Sr2CuSb (Fm-3m)

Sr2CuSb was built from Sr2AuSb (Fm-3m) by replacing Au by Cu.

How was it computed?
VASP relaxed the cell in r2SCAN, with PBE PAW potentials (Cu, Sr_sv, Sb), a 500 eV cutoff, Gaussian smearing of 0.02 eV. A copy was also relaxed with PBEsol (Quantum ESPRESSO), the machine-learned potential PET-OMat-S and r2SCAN+D3(BJ) (GPAW).

Computing times, on virtual CPUs of a shared Intel Xeon server
Method | k-points | One run
r2SCAN (VASP) | 6×6×6 | not given
r2SCAN (GPAW) | 6×6×6 | 2 min on 2 CPUs
PBEsol (Quantum ESPRESSO) | 6×6×6 | not given
r2SCAN+D3(BJ) (GPAW) | 6×6×6 | 1.8 min on 2 CPUs
r2SCANh (VASP) | 3×3×3 | not given
HSE06 (VASP) | 3×3×3 | not given
PET-OMat-S | n/a | under 1 s on 1 CPU
One run is the wall time to compute the 4-atom cell from scratch, at fixed geometry with those k-points, plus any analysis of its bands, orbitals and charges, which differs between methods. Semilocal runs correct the energies, forces and stresses of r2SCANh (VASP) and HSE06 (VASP) for a coarse k-mesh, and a single run's time leaves them out.

Spin-orbit coupling is left out of the properties listed below, though the crystal holds Sb.

Where are the atoms?
{"space_group": "Fm-3m (No. 225)", "abc_angstrom": [7.846, 7.846, 7.846], "angles": [90, 90, 90], "sites": [["Sr", "8c", 0.25, 0.25, 0.25], ["Sb", "4b", 0, 0, 0.5], ["Cu", "4a", 0, 0, 0]]}

What does the calculation predict?
Band gap (eV): r2SCAN gives 0.43, PBEsol gives 0.21, r2SCAN+D3(BJ) gives 0.42
Formation energy (eV/atom): r2SCAN gives −0.634, PBEsol gives −0.530, PET-OMat-S gives −0.550
Volume per atom (Å³): r2SCAN gives 30.18, PBEsol gives 28.64, PET-OMat-S gives 30.47, r2SCAN+D3(BJ) gives 29.40
Bulk modulus (GPa): r2SCAN gives 37, PBEsol gives 39, PET-OMat-S gives 33
Harmonic-mean electron mass (m_e): r2SCAN gives 0.175
Harmonic-mean hole mass (m_e): r2SCAN gives 0.10

In r2SCAN the gap is indirect; the valence edge is mainly Sb p and Cu s; the conduction edge is mainly Sr d and Cu p. LMBJ in the program VASP has no result, as it failed a test of convergence.

What is known of its stability?
At 0 K, PBEsol finds no imaginary vibration at the zone centre.